Crystal record: Co3Zn2Pb (P-3m1)

Co3Zn2Pb was modelled from Co3Zn2Ge (P-3m1) by replacing Ge by Pb.

Method
We optimised the atoms and lattice with plane-wave r2SCAN in VASP, keeping the symmetry. We then ran LDA (GPAW) on the result. For comparison we relaxed it with PBEsol (VASP) and the machine-learned potential PET-OMat-S.

Computing times, on virtual CPUs of a shared AMD EPYC server
Method | k-points | One run
r2SCAN (VASP) | 11×11×7 | not given
r2SCAN (GPAW) | 11×11×7 | 3.9 min on 8 CPUs
PBEsol (VASP) | 11×11×7 | not given
LDA (GPAW) | 11×11×7 | 5.7 min on 2 CPUs
r2SCAN+rVV10 (VASP) | 11×11×7 | not given
PET-OMat-S | n/a | under 1 s on 1 CPU
One run is the wall time to compute the 6-atom cell from scratch, at fixed geometry with those k-points, plus any analysis of its bands, orbitals and charges, which differs between methods.

The properties listed below are for a state with no moment on Co. The density of states is a broadened average over interpolated bands, and can be 20% or more from the value at the Fermi level itself.

Structure
The crystal is trigonal (P-3m1). Its primitive cell in extended XYZ format, in Å:
6
Lattice="4.1735 0 0 -2.0868 3.6144 0 0 0 5.2093" pbc="T T T"
Co 0 0 0
Co 0 2.41 1.682
Co 2.087 1.205 3.527
Zn 0 2.41 4.459
Zn 2.087 1.205 0.751
Pb 0 0 2.605

Properties
Formation energy (eV/atom): r2SCAN gives 0.325, PBEsol gives 0.179, PET-OMat-S gives 0.209
Volume per atom (Å³): r2SCAN gives 13.10, PBEsol gives 12.91, PET-OMat-S gives 13.52
Bulk modulus (GPa): PET-OMat-S gives 144
Density of states at E_F (states/eV per atom): r2SCAN gives 0.45, PBEsol gives 0.51, LDA gives 0.53

It has no band gap in r2SCAN, and the states at the Fermi level are mainly Co d.

Stability
At 0 K, PET-OMat-S finds no imaginary vibration in a supercell of 48 atoms. In r2SCAN it is unstable against its elements.